Crystal record: WCo3PtNi3 (P-4m2)

This crystal was modelled from MnCo3PtNi3 (P-4m2; itself made from MnNi3 by substitution) by replacing Mn by W.

Structure relaxed by PBEsol in the program GPAW. Also run on that structure: TPSS (VASP). Relaxed separately: the machine-learned potential MACE-MPA-0.

Computing times, on virtual CPUs of a shared Intel Xeon server
Method | k-points | One run
PBEsol (GPAW) | 10×10×5 | 4.1 min on 8 CPUs
TPSS (VASP) | 10×10×5 | not given
MACE-MPA-0 | n/a | under 1 s on 1 CPU
One run is the wall time to compute the 8-atom cell from scratch, at fixed geometry with those k-points, plus any analysis of its bands, orbitals and charges, which differs between methods.

The density of states is a broadened average over interpolated bands, and can be 20% or more from the value at the Fermi level itself. The spins were started parallel, and another order may lie lower.

The crystal is tetragonal (P-4m2). Its primitive cell in fractional coordinates:
a, b, c = 3.579, 3.579, 7.203 Å; α, β, γ = 90°, 90°, 90°
W 0 0 0.5
Co 0.5 0 0.2576
Co 0.5 0.5 0.5
Co 0 0.5 0.7424
Ni 0.5 0.5 0
Ni 0 0.5 0.2561
Ni 0.5 0 0.7439
Pt 0 0 0

At 0 K, MACE-MPA-0 finds no imaginary vibration in a supercell of 32 atoms.

Property | PBEsol | MACE-MPA-0 | TPSS
Formation energy (eV/atom) | −0.045 | −0.054 | n/a
Spin moment per atom (μB) | 0.41 | n/a | 0.42
Volume per atom (Å³) | 11.54 | 12.00 | n/a
Bulk modulus (GPa) | n/a | 218 | n/a
Density of states at E_F (states/eV per atom) | 1.07 | n/a | 0.93

It has no band gap in PBEsol, and the states at the Fermi level are mainly Co d and Ni d.